Crystal record: Fe4Ag5 (I4/mmm)

Fe4Ag5 was built from Fe4Pd5 (I4/mmm) by replacing Pd by Pt, then replacing Pt by Ag.

r2SCAN: meta-GGA DFT (our DFT code), gave the structure
HSE06: hybrid DFT (our DFT code), relaxed for itself
PBEsol: plane-wave DFT (our DFT code), relaxed for itself

Computing times, on virtual CPUs of a shared AMD EPYC server
Method | k-points | One run
r2SCAN (our DFT code) | 9×9×9 | 1.9 min on 2 CPUs
PBEsol (our DFT code) | 9×9×9 | 1.9 min on 1 CPU
v2-sregTM (VASP) | 9×9×9 | not given
r2SCAN+rVV10 (our DFT code) | 9×9×9 | 1.9 min on 2 CPUs
HSE06 (our DFT code) | 9×9×9 | 99 s on 16 CPUs
PBEsol+DMFT (w2dynamics) | 10×10×10 | not given
One run is the wall time to compute the 9-atom cell from scratch, at fixed geometry with those k-points, plus any analysis of its bands, orbitals and charges, which differs between methods. DMFT's k-points and times are for primitive cells, which can have fewer atoms, and one run covers its bands and all the iterations of its loop.

r2SCAN tends to overstate a metal's moments. HSE06 tends to make a metal's bands too wide and its moments too large, so a GGA is often nearer to measurement. The density of states is a broadened average over interpolated bands, and can be 20% or more from the value at the Fermi level itself. Bulk Fe4Ag5 was computed with parallel spins. At its relaxed geometry under PBEsol, the lower of two antiparallel starts ends within 15 meV per magnetic atom, so the true order is left open.

The crystal is tetragonal (I4/mmm). Its primitive cell in extended XYZ format, in Å:
9
Lattice="-4.1825 4.1825 1.9653 4.1825 -4.1825 1.9653 4.1825 4.1825 -1.9653" pbc="T T T"
Fe 3.012 0 0
Fe 5.353 0 0
Fe 0 3.012 0
Fe 0 5.353 0
Ag 0 0 0
Ag 2.766 2.766 0
Ag 1.416 1.416 1.965
Ag 1.416 -1.416 1.965
Ag -1.416 1.416 1.965

Formation energy (eV/atom): r2SCAN gives 0.266, HSE06 gives 0.178, PBEsol gives 0.292
Spin moment per atom (μB): r2SCAN gives 1.28, HSE06 gives 1.43, PBEsol gives 1.17
Volume per atom (Å³): r2SCAN gives 15.28, HSE06 gives 15.96, PBEsol gives 14.56
Bulk modulus (GPa): PBEsol gives 131
Density of states at E_F (states/eV per atom): r2SCAN gives 0.45, HSE06 gives 0.38, PBEsol gives 0.56
Shear modulus (GPa): PBEsol gives 44

It has no band gap in r2SCAN. It has none in HSE06 either. The machine-learned potential MACE-MPA-0 disagrees on the bulk modulus, giving 93 GPa. Dynamical mean-field theory (PBEsol+DMFT in w2dynamics; U = 6.6 eV and J = 0.82 eV on Fe d) describes the paramagnet at 600 K. Such results depend on U and J. The paramagnet is a metal whose carriers scatter strongly off the large moments of Fe, so no mass enhancement is given. It has unscreened d moments of up to 2.5 μB.

At 0 K, r2SCAN finds no imaginary vibration at the zone centre. In r2SCAN it is unstable against its elements.